Relaxed structures: CdHg2SeTe2

In CdHg2SeTe2, one Hg atom in 10 (next to 2 Se and 2 Te) was replaced by Ga, Ag or In. All runs used one cell of 30 atoms, in which the atoms and the lattice relaxed.

CdHg2SeTe2 (C2), relaxed in PBEsol:
{"group": "C2", "cell": {"a": 6.372, "b": 19.134, "c": 4.501, "beta": 134.93}, "sites": [["Cd", "2a", 0, 0.9922, 0], ["Hg", "2a", 0, 0.3409, 0], ["Hg", "2a", 0, 0.6665, 0], ["Se", "2b", 0, 0.9177, 0.5], ["Te", "2b", 0, 0.2537, 0.5], ["Te", "2b", 0, 0.579, 0.5]]}

Ga substituting for Hg (next to 2 Se and 2 Te) in CdHg2SeTe2 (C2), 1 in 10, relaxed in PBEsol:
30
Lattice="8.9545 4.5578 0 4.4704 -9.102 0 -6.7124 2.2721 -9.4688" pbc="T T T"
Cd -2.221 -2.307 -9.315
Cd 2.242 -2.343 -9.327
Cd 6.707 -2.204 -9.327
Cd -2.255 2.305 -9.315
Cd 2.239 2.278 -9.314
Se 4.474 -2.273 -7.9
Se -0.011 2.247 -7.903
Se 4.489 2.308 -7.903
Se -0.016 -6.675 -7.806
Se 0.011 -2.43 -7.806
Ga -0.003 -4.552 -6.483
Hg 4.404 -4.574 -6.516
Hg 0.047 -0.028 -6.455
Hg 4.545 0.027 -6.516
Hg 4.431 4.583 -6.455
Te 2.107 -4.545 -4.845
Te 6.638 -4.538 -4.808
Te -2.238 -0.001 -4.82
Te 2.311 -0.009 -4.808
Te 6.842 -0.002 -4.845
Hg 2.157 -6.847 -3.184
Hg 2.238 -2.255 -3.151
Hg 6.711 -2.292 -3.151
Hg 2.239 2.278 -3.19
Hg 6.792 2.3 -3.184
Te 4.444 -6.8 -1.535
Te 4.505 2.253 -1.535
Te 4.474 -2.273 -1.441
Te 8.925 -2.296 -1.434
Te 8.979 2.307 -1.434

Ag substituting for Hg (next to 2 Se and 2 Te) in CdHg2SeTe2 (C2), 1 in 10, spin-polarized, relaxed in PBEsol:
30
Lattice="8.9643 4.5069 0 4.4852 -9.0199 0 -6.7247 2.2565 -9.5039" pbc="T T T"
Cd 6.735 -2.268 -9.326
Cd -2.221 -2.243 -9.34
Cd 2.232 -2.244 -9.326
Cd -2.261 2.245 -9.34
Cd 2.241 2.254 -9.35
Se 0 -2.274 -7.908
Se 4.483 -2.256 -7.912
Se 4.49 2.232 -7.925
Se -4.482 2.275 -7.908
Se -0.008 2.276 -7.925
Ag 0.001 -4.509 -6.594
Hg -0.018 -0.005 -6.521
Hg 4.499 4.513 -6.521
Hg 4.45 -4.5 -6.409
Hg 4.516 -0.012 -6.409
Te 2.13 -4.506 -4.877
Te 6.837 -0.006 -4.877
Te 6.743 -4.51 -4.814
Te -2.241 0.001 -4.804
Te 2.223 -0.001 -4.814
Hg 2.256 -6.714 -3.195
Hg 2.238 -2.295 -3.19
Hg 6.728 -2.217 -3.19
Hg 6.711 2.202 -3.195
Hg 2.241 2.254 -3.149
Te 4.477 -6.767 -1.489
Te 4.483 -2.256 -1.518
Te 8.972 -2.26 -1.503
Te 4.489 2.256 -1.489
Te 8.959 2.255 -1.503

In substituting for Hg (next to 2 Se and 2 Te) in CdHg2SeTe2 (C2), 1 in 10, relaxed in PBEsol:
30
Lattice="8.9829 4.5778 0 4.4863 -9.1455 0 -6.7346 2.2838 -9.5236" pbc="T T T"
Cd -2.254 -2.301 -9.394
Cd 2.259 -2.308 -9.401
Cd 6.72 -2.262 -9.401
Cd -2.236 2.299 -9.394
Cd 2.246 2.288 -9.378
Se 4.489 -2.285 -7.953
Se -0.003 2.296 -7.955
Se 4.496 2.279 -7.955
Se 0.003 -2.287 -7.929
Se -4.494 2.285 -7.929
In -0.002 -4.574 -6.54
Hg 4.474 -4.573 -6.549
Hg 0.021 0.044 -6.487
Hg 4.505 0.003 -6.549
Hg 4.472 4.532 -6.487
Te 2.235 -4.562 -4.799
Te 6.698 -4.578 -4.827
Te -2.245 -0.001 -4.825
Te 2.281 0.009 -4.827
Te 6.744 -0.008 -4.799
Hg 2.208 -6.888 -3.179
Hg 6.735 -2.336 -3.163
Hg 2.244 -2.234 -3.163
Hg 2.246 2.288 -3.187
Hg 6.771 2.319 -3.179
Te 4.477 -6.85 -1.507
Te 4.489 -2.285 -1.466
Te 8.969 -2.287 -1.467
Te 4.502 2.281 -1.507
Te 8.993 2.295 -1.467
